Relaxed structures: CoAl4

In CoAl4, one Al atom in 36 (12-fold site) was replaced by Si or Ga. All runs used one cell of 45 atoms, in which the atoms and the lattice relaxed.

CoAl4 (I4/mmm), relaxed in r2SCAN:
{"group": "I4/mmm", "cell": {"a": 2.75, "c": 18.764}, "sites": [["Al", "4e", 0, 0, 0.1924], ["Al", "4e", 0, 0, 0.421], ["Co", "2a", 0, 0, 0]]}

CoAl4 (I4/mmm), relaxed in r2SCAN+SOC:
{"group": "I4/mmm", "cell": {"a": 2.75, "c": 18.767}, "sites": [["Al", "4e", 0, 0, 0.1923], ["Al", "4e", 0, 0, 0.421], ["Co", "2a", 0, 0, 0]]}

CoAl4 (I4/mmm), relaxed in HSE06:
{"group": "I4/mmm", "cell": {"a": 2.751, "c": 18.932}, "sites": [["Al", "4e", 0, 0, 0.1917], ["Al", "4e", 0, 0, 0.4225], ["Co", "2a", 0, 0, 0]]}

CoAl4 (I4/mmm), relaxed in HISS:
{"group": "I4/mmm", "cell": {"a": 2.742, "c": 18.822}, "sites": [["Al", "4e", 0, 0, 0.1918], ["Al", "4e", 0, 0, 0.423], ["Co", "2a", 0, 0, 0]]}

Si substituting for Al (12-fold site) in CoAl4 (I4/mmm), 1 in 36, relaxed in r2SCAN:
{"group": "I4mm", "cell": {"a": 8.252, "c": 18.666}, "sites": [["Al", "2a", 0, 0, 0.4198], ["Al", "2a", 0, 0, 0.5793], ["Al", "2a", 0, 0, 0.8069], ["Al", "8c", 0.1661, 0.1661, 0.307], ["Al", "8c", 0.1663, 0.1663, 0.0796], ["Al", "8c", 0.167, 0.167, 0.9204], ["Al", "8c", 0.167, 0.167, 0.6928], ["Al", "8d", 0, 0.3303, 0.1934], ["Al", "8d", 0, 0.3331, 0.5797], ["Al", "8d", 0, 0.3338, 0.4208], ["Al", "8d", 0, 0.3344, 0.8072], ["Co", "2a", 0, 0, 0.9993], ["Co", "8c", 0.1665, 0.1665, 0.4997], ["Co", "8d", 0, 0.3329, 0.0007], ["Si", "2a", 0, 0, 0.1897]]}

Si substituting for Al (12-fold site) in CoAl4 (I4/mmm), 1 in 36, relaxed in PBEsol:
{"group": "I4mm", "cell": {"a": 8.265, "c": 18.761}, "sites": [["Al", "2a", 0, 0, 0.4207], ["Al", "2a", 0, 0, 0.5786], ["Al", "2a", 0, 0, 0.8072], ["Al", "8c", 0.1661, 0.1661, 0.3074], ["Al", "8c", 0.1665, 0.1665, 0.0788], ["Al", "8c", 0.1669, 0.1669, 0.9211], ["Al", "8c", 0.167, 0.167, 0.6924], ["Al", "8d", 0, 0.3303, 0.193], ["Al", "8d", 0, 0.3332, 0.579], ["Al", "8d", 0, 0.3338, 0.4216], ["Al", "8d", 0, 0.3342, 0.8077], ["Co", "2a", 0, 0, 0.9994], ["Co", "8c", 0.1665, 0.1665, 0.4998], ["Co", "8d", 0, 0.3329, 0.0007], ["Si", "2a", 0, 0, 0.1885]]}

Si substituting for Al (12-fold site) in CoAl4 (I4/mmm), 1 in 36, relaxed in r2SCAN+SOC:
{"group": "I4mm", "cell": {"a": 8.252, "c": 18.667}, "sites": [["Al", "2a", 0, 0, 0.4198], ["Al", "2a", 0, 0, 0.5793], ["Al", "2a", 0, 0, 0.8069], ["Al", "8c", 0.1661, 0.1661, 0.307], ["Al", "8c", 0.1663, 0.1663, 0.0796], ["Al", "8c", 0.167, 0.167, 0.9204], ["Al", "8c", 0.1671, 0.1671, 0.6927], ["Al", "8d", 0, 0.3302, 0.1934], ["Al", "8d", 0, 0.3332, 0.5797], ["Al", "8d", 0, 0.3338, 0.4208], ["Al", "8d", 0, 0.3345, 0.8072], ["Co", "2a", 0, 0, 0.9991], ["Co", "8c", 0.1665, 0.1665, 0.4997], ["Co", "8d", 0, 0.3328, 0.0007], ["Si", "2a", 0, 0, 0.1896]]}

Si substituting for Al (12-fold site) in CoAl4 (I4/mmm), 1 in 36, relaxed in HSE06:
{"group": "I4mm", "cell": {"a": 8.257, "c": 18.816}, "sites": [["Al", "2a", 0, 0, 0.4211], ["Al", "2a", 0, 0, 0.5776], ["Al", "2a", 0, 0, 0.8072], ["Al", "8c", 0.1661, 0.1661, 0.3074], ["Al", "8c", 0.1666, 0.1666, 0.078], ["Al", "8c", 0.167, 0.167, 0.9219], ["Al", "8c", 0.1672, 0.1672, 0.6925], ["Al", "8d", 0, 0.3297, 0.1932], ["Al", "8d", 0, 0.3331, 0.5784], ["Al", "8d", 0, 0.3339, 0.4225], ["Al", "8d", 0, 0.3345, 0.8076], ["Co", "2a", 0, 0, 0.9993], ["Co", "8c", 0.1665, 0.1665, 0.4996], ["Co", "8d", 0, 0.3329, 0.0008], ["Si", "2a", 0, 0, 0.1877]]}

Si substituting for Al (12-fold site) in CoAl4 (I4/mmm), 1 in 36, relaxed in HISS:
{"group": "I4mm", "cell": {"a": 8.233, "c": 18.696}, "sites": [["Al", "2a", 0, 0, 0.4215], ["Al", "2a", 0, 0, 0.5773], ["Al", "2a", 0, 0, 0.8072], ["Al", "8c", 0.1661, 0.1661, 0.3073], ["Al", "8c", 0.1663, 0.1663, 0.0774], ["Al", "8c", 0.1673, 0.1673, 0.9222], ["Al", "8c", 0.1673, 0.1673, 0.6925], ["Al", "8d", 0, 0.3295, 0.1932], ["Al", "8d", 0, 0.3333, 0.578], ["Al", "8d", 0, 0.3337, 0.423], ["Al", "8d", 0, 0.3346, 0.8075], ["Co", "2a", 0, 0, 0.9987], ["Co", "8c", 0.1665, 0.1665, 0.4998], ["Co", "8d", 0, 0.3329, 0.0008], ["Si", "2a", 0, 0, 0.1884]]}

Ga substituting for Al (12-fold site) in CoAl4 (I4/mmm), 1 in 36, relaxed in r2SCAN:
{"group": "I4mm", "cell": {"a": 8.251, "c": 18.784}, "sites": [["Al", "2a", 0, 0, 0.4206], ["Al", "2a", 0, 0, 0.5791], ["Al", "2a", 0, 0, 0.8074], ["Al", "8c", 0.1667, 0.1667, 0.9209], ["Al", "8c", 0.1671, 0.1671, 0.3085], ["Al", "8c", 0.1671, 0.1671, 0.6924], ["Al", "8c", 0.1672, 0.1672, 0.0784], ["Al", "8d", 0, 0.333, 0.1926], ["Al", "8d", 0, 0.3332, 0.5791], ["Al", "8d", 0, 0.3336, 0.8076], ["Al", "8d", 0, 0.3338, 0.4211], ["Co", "2a", 0, 0, 0.9996], ["Co", "8c", 0.1664, 0.1664, 0.4997], ["Co", "8d", 0, 0.3333, 0.0002], ["Ga", "2a", 0, 0, 0.1909]]}

Ga substituting for Al (12-fold site) in CoAl4 (I4/mmm), 1 in 36, relaxed in PBEsol:
{"group": "I4mm", "cell": {"a": 8.265, "c": 18.873}, "sites": [["Al", "2a", 0, 0, 0.4213], ["Al", "2a", 0, 0, 0.5784], ["Al", "2a", 0, 0, 0.8078], ["Al", "8c", 0.1667, 0.1667, 0.9216], ["Al", "8c", 0.1669, 0.1669, 0.3087], ["Al", "8c", 0.1671, 0.1671, 0.692], ["Al", "8c", 0.1672, 0.1672, 0.0778], ["Al", "8d", 0, 0.3328, 0.1923], ["Al", "8d", 0, 0.3332, 0.5784], ["Al", "8d", 0, 0.3335, 0.8081], ["Al", "8d", 0, 0.3337, 0.4218], ["Co", "2a", 0, 0, 0.9997], ["Co", "8c", 0.1664, 0.1664, 0.4998], ["Co", "8d", 0, 0.3333, 0.0002], ["Ga", "2a", 0, 0, 0.1902]]}

Ga substituting for Al (12-fold site) in CoAl4 (I4/mmm), 1 in 36, relaxed in r2SCAN+SOC:
{"group": "I4mm", "cell": {"a": 8.25, "c": 18.785}, "sites": [["Al", "2a", 0, 0, 0.4206], ["Al", "2a", 0, 0, 0.5791], ["Al", "2a", 0, 0, 0.8075], ["Al", "8c", 0.1668, 0.1668, 0.9209], ["Al", "8c", 0.167, 0.167, 0.3085], ["Al", "8c", 0.1671, 0.1671, 0.6923], ["Al", "8c", 0.1672, 0.1672, 0.0784], ["Al", "8d", 0, 0.333, 0.1926], ["Al", "8d", 0, 0.3332, 0.5791], ["Al", "8d", 0, 0.3337, 0.8077], ["Al", "8d", 0, 0.3337, 0.4211], ["Co", "2a", 0, 0, 0.9996], ["Co", "8c", 0.1664, 0.1664, 0.4997], ["Co", "8d", 0, 0.3333, 0.0002], ["Ga", "2a", 0, 0, 0.1908]]}

Ga substituting for Al (12-fold site) in CoAl4 (I4/mmm), 1 in 36, relaxed in HSE06:
{"group": "I4mm", "cell": {"a": 8.254, "c": 18.952}, "sites": [["Al", "2a", 0, 0, 0.4222], ["Al", "2a", 0, 0, 0.5775], ["Al", "2a", 0, 0, 0.808], ["Al", "8c", 0.1667, 0.1667, 0.9224], ["Al", "8c", 0.1669, 0.1669, 0.309], ["Al", "8c", 0.1672, 0.1672, 0.6918], ["Al", "8c", 0.1673, 0.1673, 0.0769], ["Al", "8d", 0, 0.3332, 0.5776], ["Al", "8d", 0, 0.3332, 0.1921], ["Al", "8d", 0, 0.3334, 0.8082], ["Al", "8d", 0, 0.3337, 0.4226], ["Co", "2a", 0, 0, 0.9996], ["Co", "8c", 0.1664, 0.1664, 0.4997], ["Co", "8d", 0, 0.3333, 0.0002], ["Ga", "2a", 0, 0, 0.1904]]}

Ga substituting for Al (12-fold site) in CoAl4 (I4/mmm), 1 in 36, relaxed in HISS:
{"group": "I4mm", "cell": {"a": 8.226, "c": 18.845}, "sites": [["Al", "2a", 0, 0, 0.4227], ["Al", "2a", 0, 0, 0.5769], ["Al", "2a", 0, 0, 0.8079], ["Al", "8c", 0.1668, 0.1668, 0.9228], ["Al", "8c", 0.1669, 0.1669, 0.309], ["Al", "8c", 0.1672, 0.1672, 0.0764], ["Al", "8c", 0.1672, 0.1672, 0.6919], ["Al", "8d", 0, 0.333, 0.1922], ["Al", "8d", 0, 0.3332, 0.5772], ["Al", "8d", 0, 0.3334, 0.808], ["Al", "8d", 0, 0.3337, 0.4232], ["Co", "2a", 0, 0, 0.9995], ["Co", "8c", 0.1665, 0.1665, 0.4997], ["Co", "8d", 0, 0.3333, 0.0003], ["Ga", "2a", 0, 0, 0.1906]]}
